Tetragonal Ba3Mn2S6 from first principles

The starting structure is a calculated one from the Alexandria database (agm003348093).

The geometry is from PBEsol (VASP, 520 eV cutoff) under symmetry constraints.

Computing times, on virtual CPUs of a shared Intel Xeon server
Method | k-points | One run
PBEsol (VASP) | 6×6×6 | 3.5 min on 8 CPUs
r2SCAN (VASP) | 6×6×6 | 8.9 min on 8 CPUs
HSE06 (VASP) | 4×4×4 | 72 min on 16 CPUs
One run is the wall time to compute the 11-atom cell from scratch, at fixed geometry with those k-points, plus any analysis of its bands, orbitals and charges, which differs between methods.

The formation energy's elemental references include antiferromagnetic fcc Mn and the S8 molecule. The density of states is a broadened average over interpolated bands, and can be 20% or more from the value at the Fermi level itself. The spins were started parallel.

The crystal is tetragonal (I4/mmm). Its primitive cell in extended XYZ format, in Å:
11
Lattice="0 -4.6217 0 -4.6217 0 0 2.3108 -2.3108 -12.404" pbc="T T T"
S -2.311 -2.311 -4.895
S 0 -4.622 -7.509
S -2.311 -4.622 -10.284
S 0 -2.311 -2.12
S 0 -2.311 -10.284
S -2.311 -4.622 -2.12
Mn -2.311 -2.311 -2.634
Mn 0 -4.622 -9.77
Ba 0 0 0
Ba -2.311 -2.311 -8.02
Ba 0 -4.622 -4.383

Method | Formation energy (eV/atom) | Spin moment per atom (μB) | Volume per atom (Å³) | Density of states within 0.4 eV of E_F (states/eV per atom)
PBEsol | −1.464 | 0.73 | 24.09 | 0.31

It has no band gap in PBEsol, and the states at the Fermi level are mainly Mn d and S p.